Relaxed structures: Sr2CuO2Cl

In Sr2CuO2Cl, one O atom in 8 was replaced by N, F or S. All runs used one cell of 24 atoms, in which the atoms and the lattice relaxed.

Sr2CuO2Cl (R-3m), relaxed in r2SCAN+D4:
{"group": "R-3m", "cell": {"a": 4.0, "c": 27.374}, "sites": [["Cl", "3a", 0, 0, 0], ["Cu", "3b", 0, 0, 0.5], ["O", "6c", 0, 0, 0.4345], ["Sr", "6c", 0, 0, 0.2561]]}

Sr2CuO2Cl (R-3m), relaxed in HISS:
{"group": "R-3m", "cell": {"a": 3.98, "c": 27.74}, "sites": [["Cl", "3b", 0, 0, 0.5], ["Cu", "3a", 0, 0, 0], ["O", "6c", 0, 0, 0.0649], ["Sr", "6c", 0, 0, 0.2435]]}

N substituting for O in Sr2CuO2Cl (R-3m), 1 in 8, spin-polarized, relaxed in r2SCAN:
{"group": "R3m", "cell": {"a": 8.046, "c": 27.493}, "sites": [["Cl", "3a", 0, 0, 0.5009], ["Cl", "9b", 0.001, 0.5005, 0.5006], ["Cu", "3a", 0, 0, 0.9989], ["Cu", "9b", 0.0003, 0.5002, 0.0002], ["N", "3a", 0, 0, 0.0618], ["O", "3a", 0, 0, 0.9337], ["O", "9b", 0.0004, 0.5002, 0.0655], ["O", "9b", 0.1668, 0.3336, 0.2682], ["Sr", "3a", 0, 0, 0.2443], ["Sr", "3a", 0, 0, 0.7556], ["Sr", "9b", 0.0014, 0.5007, 0.244], ["Sr", "9b", 0.1682, 0.3365, 0.0899]]}

N substituting for O in Sr2CuO2Cl (R-3m), 1 in 8, spin-polarized, relaxed in PBEsol:
{"group": "R3m", "cell": {"a": 7.976, "c": 27.259}, "sites": [["Cl", "3a", 0, 0, 0.6677], ["Cl", "9b", 0.0012, 0.5006, 0.6672], ["Cu", "3a", 0, 0, 0.1657], ["Cu", "9b", 0.0006, 0.5003, 0.1668], ["N", "3a", 0, 0, 0.2291], ["O", "3a", 0, 0, 0.1], ["O", "9b", 0.0003, 0.5001, 0.2324], ["O", "9b", 0.1667, 0.3334, 0.4345], ["Sr", "3a", 0, 0, 0.4105], ["Sr", "3a", 0, 0, 0.9226], ["Sr", "9b", 0.0013, 0.5006, 0.4104], ["Sr", "9b", 0.1679, 0.3358, 0.2568]]}

N substituting for O in Sr2CuO2Cl (R-3m), 1 in 8, spin-polarized, relaxed in r2SCAN+D4:
{"group": "R3m", "cell": {"a": 8.021, "c": 27.409}, "sites": [["Cl", "3a", 0, 0, 0.6657], ["Cl", "9b", 0.1672, 0.3344, 0.9995], ["Cu", "3a", 0, 0, 0.1678], ["Cu", "9b", 0.1669, 0.3338, 0.4998], ["N", "3a", 0, 0, 0.1047], ["O", "3a", 0, 0, 0.2331], ["O", "9b", 0.0003, 0.5001, 0.232], ["O", "9b", 0.1669, 0.3338, 0.4344], ["Sr", "3a", 0, 0, 0.4109], ["Sr", "3a", 0, 0, 0.9226], ["Sr", "9b", 0.0031, 0.5015, 0.4099], ["Sr", "9b", 0.1674, 0.3347, 0.2562]]}

F substituting for O in Sr2CuO2Cl (R-3m), 1 in 8, spin-polarized, relaxed in r2SCAN:
{"group": "R3m", "cell": {"a": 8.055, "c": 27.575}, "sites": [["Cl", "3a", 0, 0, 0.5022], ["Cl", "9b", 0.1723, 0.3445, 0.8336], ["Cu", "3a", 0, 0, 0.0043], ["Cu", "9b", 0.1677, 0.3354, 0.3345], ["F", "3a", 0, 0, 0.9032], ["O", "3a", 0, 0, 0.0697], ["O", "9b", 0.1673, 0.3346, 0.3997], ["O", "9b", 0.1675, 0.335, 0.2691], ["Sr", "3a", 0, 0, 0.2453], ["Sr", "3a", 0, 0, 0.7588], ["Sr", "9b", 0.0056, 0.5028, 0.2448], ["Sr", "9b", 0.1671, 0.3342, 0.0905]]}

F substituting for O in Sr2CuO2Cl (R-3m), 1 in 8, spin-polarized, relaxed in PBEsol:
{"group": "R3m", "cell": {"a": 7.998, "c": 27.271}, "sites": [["Cl", "3a", 0, 0, 0.6686], ["Cl", "9b", 0.1702, 0.3405, 0.0005], ["Cu", "3a", 0, 0, 0.1705], ["Cu", "9b", 0.1674, 0.3349, 0.5008], ["F", "3a", 0, 0, 0.0756], ["O", "3a", 0, 0, 0.2368], ["O", "9b", 0.1671, 0.3342, 0.5666], ["O", "9b", 0.1673, 0.3346, 0.4349], ["Sr", "3a", 0, 0, 0.4113], ["Sr", "3a", 0, 0, 0.9247], ["Sr", "9b", 0.0073, 0.5036, 0.411], ["Sr", "9b", 0.167, 0.3341, 0.2571]]}

F substituting for O in Sr2CuO2Cl (R-3m), 1 in 8, spin-polarized, relaxed in r2SCAN+D4:
{"group": "R3m", "cell": {"a": 8.033, "c": 27.479}, "sites": [["Cl", "3a", 0, 0, 0.6688], ["Cl", "9b", 0.1724, 0.3448, 0.0003], ["Cu", "3a", 0, 0, 0.1706], ["Cu", "9b", 0.1677, 0.3355, 0.5012], ["F", "3a", 0, 0, 0.0696], ["O", "3a", 0, 0, 0.2362], ["O", "9b", 0.1674, 0.3348, 0.5666], ["O", "9b", 0.1675, 0.3349, 0.4356], ["Sr", "3a", 0, 0, 0.4119], ["Sr", "3a", 0, 0, 0.9258], ["Sr", "9b", 0.0056, 0.5028, 0.4113], ["Sr", "9b", 0.1671, 0.3341, 0.2573]]}

F substituting for O in Sr2CuO2Cl (R-3m), 1 in 8, spin-polarized, relaxed in HSE06:
{"group": "R3m", "cell": {"a": 8.033, "c": 27.972}, "sites": [["Cl", "3a", 0, 0, 0.4978], ["Cl", "9b", 0.0073, 0.5036, 0.4996], ["Cu", "3a", 0, 0, 0.9945], ["Cu", "9b", 0.0012, 0.5006, 0.9992], ["F", "3a", 0, 0, 0.0922], ["O", "3a", 0, 0, 0.9292], ["O", "9b", 0.0006, 0.5003, 0.9345], ["O", "9b", 0.0016, 0.5008, 0.0642], ["Sr", "3a", 0, 0, 0.2426], ["Sr", "3a", 0, 0, 0.7552], ["Sr", "9b", 0.0009, 0.5005, 0.2429], ["Sr", "9b", 0.1706, 0.3413, 0.0892]]}

F substituting for O in Sr2CuO2Cl (R-3m), 1 in 8, spin-polarized, relaxed in HISS:
{"group": "R3m", "cell": {"a": 7.999, "c": 27.912}, "sites": [["Cl", "3a", 0, 0, 0.6646], ["Cl", "9b", 0.0086, 0.5043, 0.6662], ["Cu", "3a", 0, 0, 0.1607], ["Cu", "9b", 0.0014, 0.5007, 0.1658], ["F", "3a", 0, 0, 0.2611], ["O", "3a", 0, 0, 0.0956], ["O", "9b", 0.0007, 0.5004, 0.101], ["O", "9b", 0.0018, 0.5009, 0.2308], ["Sr", "3a", 0, 0, 0.4085], ["Sr", "3a", 0, 0, 0.9222], ["Sr", "9b", 0.001, 0.5005, 0.4089], ["Sr", "9b", 0.1706, 0.3411, 0.2564]]}

S substituting for O in Sr2CuO2Cl (R-3m), 1 in 8, relaxed in r2SCAN:
{"group": "R3m", "cell": {"a": 8.164, "c": 27.848}, "sites": [["Cl", "3a", 0, 0, 0.6624], ["Cl", "9b", 0.0036, 0.5018, 0.6663], ["Cu", "3a", 0, 0, 0.1812], ["Cu", "9b", 0.1681, 0.3363, 0.4988], ["O", "3a", 0, 0, 0.2451], ["O", "9b", 0.0002, 0.5001, 0.2304], ["O", "9b", 0.1686, 0.3373, 0.4338], ["S", "3a", 0, 0, 0.1081], ["Sr", "3a", 0, 0, 0.4126], ["Sr", "3a", 0, 0, 0.9203], ["Sr", "9b", 0.0262, 0.5131, 0.4053], ["Sr", "9b", 0.1684, 0.3369, 0.2555]]}

S substituting for O in Sr2CuO2Cl (R-3m), 1 in 8, relaxed in PBEsol:
{"group": "R3m", "cell": {"a": 8.097, "c": 27.587}, "sites": [["Cl", "3a", 0, 0, 0.3377], ["Cl", "9b", 0.1685, 0.3369, 0.667], ["Cu", "3a", 0, 0, 0.8191], ["Cu", "9b", 0.003, 0.5015, 0.8344], ["O", "3a", 0, 0, 0.7547], ["O", "9b", 0.0036, 0.5018, 0.8998], ["O", "9b", 0.1667, 0.3334, 0.1025], ["S", "3a", 0, 0, 0.8927], ["Sr", "3a", 0, 0, 0.0793], ["Sr", "3a", 0, 0, 0.5877], ["Sr", "9b", 0.0036, 0.5018, 0.0776], ["Sr", "9b", 0.1799, 0.3598, 0.9282]]}

S substituting for O in Sr2CuO2Cl (R-3m), 1 in 8, relaxed in r2SCAN+D4:
{"group": "R3m", "cell": {"a": 8.137, "c": 27.764}, "sites": [["Cl", "3a", 0, 0, 0.3377], ["Cl", "9b", 0.1685, 0.3371, 0.6671], ["Cu", "3a", 0, 0, 0.8186], ["Cu", "9b", 0.0029, 0.5014, 0.8345], ["O", "3a", 0, 0, 0.7546], ["O", "9b", 0.0038, 0.5019, 0.8997], ["O", "9b", 0.1667, 0.3335, 0.1029], ["S", "3a", 0, 0, 0.8918], ["Sr", "3a", 0, 0, 0.0796], ["Sr", "3a", 0, 0, 0.5877], ["Sr", "9b", 0.0037, 0.5018, 0.0776], ["Sr", "9b", 0.1797, 0.3594, 0.9282]]}

S substituting for O in Sr2CuO2Cl (R-3m), 1 in 8, relaxed in HSE06:
{"group": "R3m", "cell": {"a": 8.138, "c": 28.207}, "sites": [["Cl", "3a", 0, 0, 0.3372], ["Cl", "9b", 0.1684, 0.3367, 0.667], ["Cu", "3a", 0, 0, 0.8194], ["Cu", "9b", 0.0028, 0.5014, 0.8345], ["O", "3a", 0, 0, 0.756], ["O", "9b", 0.0044, 0.5022, 0.8991], ["O", "9b", 0.1669, 0.3337, 0.1033], ["S", "3a", 0, 0, 0.8921], ["Sr", "3a", 0, 0, 0.0797], ["Sr", "3a", 0, 0, 0.5873], ["Sr", "9b", 0.0034, 0.5017, 0.0776], ["Sr", "9b", 0.18, 0.3599, 0.9279]]}

S substituting for O in Sr2CuO2Cl (R-3m), 1 in 8, relaxed in HISS:
{"group": "R3m", "cell": {"a": 8.102, "c": 28.127}, "sites": [["Cl", "3a", 0, 0, 0.3373], ["Cl", "9b", 0.1687, 0.3374, 0.667], ["Cu", "3a", 0, 0, 0.819], ["Cu", "9b", 0.0027, 0.5013, 0.8346], ["O", "3a", 0, 0, 0.7556], ["O", "9b", 0.0044, 0.5022, 0.8993], ["O", "9b", 0.1669, 0.3338, 0.1034], ["S", "3a", 0, 0, 0.8917], ["Sr", "3a", 0, 0, 0.0793], ["Sr", "3a", 0, 0, 0.5879], ["Sr", "9b", 0.0037, 0.5019, 0.0771], ["Sr", "9b", 0.1798, 0.3596, 0.9284]]}
